Relaxed structures: CdZn3S4

In CdZn3S4 at 3 GPa, every S atom was replaced by O or Se. Each began in the structure of CdZn3S4, and the atoms and the lattice relaxed at 3 GPa within its symmetry.

CdZn3S4 (R3m), at 3 GPa, relaxed in HSE06 (our DFT code):
{"group": "R3m", "cell": {"a": 3.851, "c": 38.217}, "sites": [["Cd", "3a", 0, 0, 0.5819], ["S", "3a", 0, 0, 0.1028], ["S", "3a", 0, 0, 0.3558], ["S", "3a", 0, 0, 0.5165], ["S", "3a", 0, 0, 0.9428], ["Zn", "3a", 0, 0, 0.0033], ["Zn", "3a", 0, 0, 0.1635], ["Zn", "3a", 0, 0, 0.4166]]}

CdZn3S4 (R3m), at 3 GPa, relaxed in mBEEF (VASP):
{"group": "R3m", "cell": {"a": 3.863, "c": 38.29}, "sites": [["Cd", "3a", 0, 0, 0.4181], ["S", "3a", 0, 0, 0.0569], ["S", "3a", 0, 0, 0.4838], ["S", "3a", 0, 0, 0.6439], ["S", "3a", 0, 0, 0.8974], ["Zn", "3a", 0, 0, 0.5833], ["Zn", "3a", 0, 0, 0.8371], ["Zn", "3a", 0, 0, 0.9963]]}

CdZn3S4 (R3m), at 3 GPa, relaxed in LDA (CP2K):
{"group": "R3m", "cell": {"a": 3.77, "c": 37.68}, "sites": [["Cd", "3a", 0, 0, 0.4186], ["S", "3a", 0, 0, 0.0564], ["S", "3a", 0, 0, 0.4839], ["S", "3a", 0, 0, 0.6439], ["S", "3a", 0, 0, 0.8972], ["Zn", "3a", 0, 0, 0.5835], ["Zn", "3a", 0, 0, 0.8368], ["Zn", "3a", 0, 0, 0.9964]]}

CdZn3O4 (R3m), at 3 GPa, relaxed in HSE06 (our DFT code):
{"group": "R3m", "cell": {"a": 3.285, "c": 32.512}, "sites": [["Cd", "3a", 0, 0, 0.4182], ["O", "3a", 0, 0, 0.0553], ["O", "3a", 0, 0, 0.4855], ["O", "3a", 0, 0, 0.6434], ["O", "3a", 0, 0, 0.8979], ["Zn", "3a", 0, 0, 0.5833], ["Zn", "3a", 0, 0, 0.8377], ["Zn", "3a", 0, 0, 0.9955]]}

CdZn3O4 (R3m), at 3 GPa, relaxed in PBEsol (our DFT code):
{"group": "R3m", "cell": {"a": 3.258, "c": 32.527}, "sites": [["Cd", "3a", 0, 0, 0.5812], ["O", "3a", 0, 0, 0.1022], ["O", "3a", 0, 0, 0.3568], ["O", "3a", 0, 0, 0.5143], ["O", "3a", 0, 0, 0.9453], ["Zn", "3a", 0, 0, 0.0046], ["Zn", "3a", 0, 0, 0.1622], ["Zn", "3a", 0, 0, 0.4167]]}

CdZn3O4 (R3m), at 3 GPa, relaxed in r2SCAN (our DFT code):
{"group": "R3m", "cell": {"a": 3.266, "c": 32.572}, "sites": [["Cd", "3a", 0, 0, 0.4187], ["O", "3a", 0, 0, 0.0546], ["O", "3a", 0, 0, 0.4858], ["O", "3a", 0, 0, 0.6431], ["O", "3a", 0, 0, 0.8978], ["Zn", "3a", 0, 0, 0.5833], ["Zn", "3a", 0, 0, 0.838], ["Zn", "3a", 0, 0, 0.9953]]}

CdZn3O4 (R3m), at 3 GPa, relaxed in mBEEF (VASP):
{"group": "R3m", "cell": {"a": 3.3, "c": 32.78}, "sites": [["Cd", "3a", 0, 0, 0.4185], ["O", "3a", 0, 0, 0.0552], ["O", "3a", 0, 0, 0.4854], ["O", "3a", 0, 0, 0.6433], ["O", "3a", 0, 0, 0.8974], ["Zn", "3a", 0, 0, 0.5831], ["Zn", "3a", 0, 0, 0.8377], ["Zn", "3a", 0, 0, 0.9961]]}

CdZn3Se4 (R3m), at 3 GPa, relaxed in HSE06 (our DFT code):
{"group": "R3m", "cell": {"a": 4.031, "c": 39.992}, "sites": [["Cd", "3a", 0, 0, 0.5819], ["Se", "3a", 0, 0, 0.1029], ["Se", "3a", 0, 0, 0.3557], ["Se", "3a", 0, 0, 0.5169], ["Se", "3a", 0, 0, 0.9424], ["Zn", "3a", 0, 0, 0.003], ["Zn", "3a", 0, 0, 0.1638], ["Zn", "3a", 0, 0, 0.4166]]}

CdZn3Se4 (R3m), at 3 GPa, relaxed in PBEsol (our DFT code):
{"group": "R3m", "cell": {"a": 3.983, "c": 39.627}, "sites": [["Cd", "3a", 0, 0, 0.4184], ["Se", "3a", 0, 0, 0.0573], ["Se", "3a", 0, 0, 0.4833], ["Se", "3a", 0, 0, 0.6442], ["Se", "3a", 0, 0, 0.8971], ["Zn", "3a", 0, 0, 0.5834], ["Zn", "3a", 0, 0, 0.8362], ["Zn", "3a", 0, 0, 0.9969]]}

CdZn3Se4 (R3m), at 3 GPa, relaxed in r2SCAN (our DFT code):
{"group": "R3m", "cell": {"a": 4.008, "c": 39.908}, "sites": [["Cd", "3a", 0, 0, 0.5817], ["Se", "3a", 0, 0, 0.1029], ["Se", "3a", 0, 0, 0.3558], ["Se", "3a", 0, 0, 0.5166], ["Se", "3a", 0, 0, 0.9428], ["Zn", "3a", 0, 0, 0.0032], ["Zn", "3a", 0, 0, 0.1636], ["Zn", "3a", 0, 0, 0.4165]]}

CdZn3Se4 (R3m), at 3 GPa, relaxed in LDA (CP2K):
{"group": "R3m", "cell": {"a": 3.955, "c": 39.387}, "sites": [["Cd", "3a", 0, 0, 0.4184], ["Se", "3a", 0, 0, 0.0572], ["Se", "3a", 0, 0, 0.4834], ["Se", "3a", 0, 0, 0.6442], ["Se", "3a", 0, 0, 0.8971], ["Zn", "3a", 0, 0, 0.5834], ["Zn", "3a", 0, 0, 0.8362], ["Zn", "3a", 0, 0, 0.9968]]}
